Relaxed structures: Cs2MnSe2

In Cs2MnSe2, one Se atom in 12 was replaced by P or Sb. All runs used one cell of 30 atoms, in which the atoms and the lattice relaxed.

Cs2MnSe2 (Ibam), spin-polarized, not the ground state, relaxed in r2SCAN:
{"group": "Ibam", "cell": {"a": 7.591, "b": 14.474, "c": 6.78}, "sites": [["Cs", "8j", 0.1647, 0.352, 0.5], ["Mn", "4a", 0, 0, 0.25], ["Se", "8j", 0.178, 0.0966, 0.5]]}

Cs2MnSe2 (Ibam), spin-polarized, not the ground state, relaxed in PBEsol:
{"group": "Ibam", "cell": {"a": 7.438, "b": 14.252, "c": 6.658}, "sites": [["Cs", "8j", 0.168, 0.1472, 0], ["Mn", "4b", 0, 0.5, 0.25], ["Se", "8j", 0.178, 0.4032, 0]]}

P substituting for Se in Cs2MnSe2 (Ibam), 1 in 12, spin-polarized, not the ground state, relaxed in r2SCAN:
30
Lattice="-3.7644 7.2261 -3.3801 -3.8143 -7.2515 -3.3798 -7.5768 -0.0259 13.5175" pbc="T T T"
Mn -7.492 0.038 -5.014
Cs -5.052 -2.241 -3.365
P -6.283 1.309 -3.381
Mn -7.489 0.036 -1.745
Cs -6.413 -5.158 0.003
Cs -2.5 -2.16 0.038
Se -6.243 -1.433 -0.021
Se -8.907 1.362 -0.039
Se -1.346 1.367 0.037
Cs -5.033 2.137 0.012
Se -5.098 5.818 -0.001
Mn -7.579 -0.031 1.671
Cs -6.279 5.094 3.339
Cs -8.86 -5.126 3.377
Cs -5.034 -2.167 3.369
Se -8.934 -1.429 3.37
Se -6.251 1.379 3.374
Cs -10.111 2.122 3.361
Mn -7.59 -0.028 5.066
Cs -12.608 2.12 6.746
Se -10.056 -5.864 6.764
Cs -10.132 -2.162 6.761
Se -13.818 -1.445 6.778
Se -6.232 -1.416 6.76
Se -8.94 1.377 6.759
Cs -8.8 5.067 6.753
Mn -7.588 -0.019 8.453
Se -8.945 -1.412 10.146
Cs -10.139 2.117 10.152
Mn -7.579 -0.024 11.841

P substituting for Se in Cs2MnSe2 (Ibam), 1 in 12, spin-polarized, not the ground state, relaxed in PBEsol:
30
Lattice="-3.7121 7.1555 -3.3286 -3.6665 -7.1268 -3.3187 -7.379 0.0148 13.2951" pbc="T T T"
Mn -7.296 0.055 -4.945
Cs -4.921 -2.119 -3.317
P -6.233 1.35 -3.332
Mn -7.287 0.073 -1.705
Cs -6.11 -5.016 0.002
Cs -2.447 -2.116 0.012
Se -6.1 -1.374 0.004
Se -8.621 1.439 -0.028
Se -1.275 1.369 0.026
Cs -4.915 2.133 0.003
Se -4.919 5.788 0.004
Mn -7.378 0.038 1.66
Cs -8.579 -4.999 3.33
Cs -4.905 -2.061 3.318
Se -8.7 -1.347 3.319
Se -6.059 1.41 3.331
Cs -9.824 2.146 3.321
Cs -6.13 5.066 3.307
Mn -7.385 0.028 4.989
Cs -9.86 -2.08 6.642
Se -13.509 -1.401 6.648
Se -6.06 -1.357 6.643
Cs -8.653 5.055 6.64
Se -9.732 -5.73 6.657
Se -8.709 1.409 6.652
Cs -12.334 2.166 6.651
Mn -7.384 0.027 8.308
Se -8.709 -1.359 9.962
Cs -9.945 2.05 9.979
Mn -7.387 0.009 11.636

Sb substituting for Se in Cs2MnSe2 (Ibam), 1 in 12, spin-polarized, not the ground state, relaxed in r2SCAN:
30
Lattice="-3.6959 7.2405 -3.4036 -3.9145 -7.3598 -3.4151 -7.6108 -0.103 13.637" pbc="T T T"
Mn -7.566 -0.106 -5.144
Cs -5.086 -2.342 -3.387
Sb -6.22 1.451 -3.378
Mn -7.598 -0.145 -1.658
Cs -6.532 -5.305 0.032
Cs -2.607 -1.961 -0.009
Se -6.323 -1.596 0.032
Se -9.01 1.196 0.025
Se -1.331 1.402 -0.004
Se -5.009 5.822 -0.004
Cs -5.036 2.096 0.147
Mn -7.635 -0.17 1.726
Cs -9.01 -5.31 3.396
Cs -5.071 -2.334 3.403
Se -8.971 -1.575 3.432
Se -6.289 1.255 3.413
Cs -10.144 2.01 3.393
Cs -6.249 5.036 3.411
Mn -7.617 -0.153 5.114
Cs -12.623 2.016 6.687
Se -10.184 -6.031 6.773
Cs -10.17 -2.255 6.833
Se -13.843 -1.572 6.782
Se -6.257 -1.523 6.822
Se -8.953 1.278 6.792
Cs -8.769 4.994 6.81
Mn -7.615 -0.109 8.508
Se -8.969 -1.477 10.219
Cs -10.036 2.153 10.204
Mn -7.598 -0.078 11.905

Sb substituting for Se in Cs2MnSe2 (Ibam), 1 in 12, spin-polarized, not the ground state, relaxed in PBEsol:
30
Lattice="-3.6597 7.1661 -3.3749 -3.7693 -7.2022 -3.328 -7.4372 -0.1015 13.4151" pbc="T T T"
Mn -7.405 -0.048 -5.079
Cs -4.962 -2.19 -3.339
Sb -6.163 1.478 -3.319
Mn -7.434 -0.076 -1.607
Cs -2.557 -1.921 -0.053
Se -6.197 -1.511 0.049
Se -8.763 1.277 0.049
Se -1.257 1.402 -0.012
Se -4.849 5.792 -0.033
Cs -6.277 -5.141 0.054
Cs -4.941 2.078 0.123
Mn -7.458 -0.101 1.719
Cs -4.96 -2.232 3.341
Cs -8.748 -5.175 3.38
Se -8.766 -1.498 3.38
Se -6.123 1.279 3.375
Cs -9.891 2.021 3.366
Cs -6.129 4.988 3.355
Mn -7.434 -0.113 5.037
Cs -12.372 2.03 6.615
Se -9.881 -5.895 6.699
Cs -9.923 -2.183 6.719
Se -13.568 -1.52 6.663
Se -6.101 -1.482 6.7
Se -8.739 1.289 6.692
Cs -8.648 4.956 6.672
Mn -7.424 -0.09 8.364
Se -8.746 -1.455 10.035
Cs -9.852 2.06 10.038
Mn -7.424 -0.081 11.7
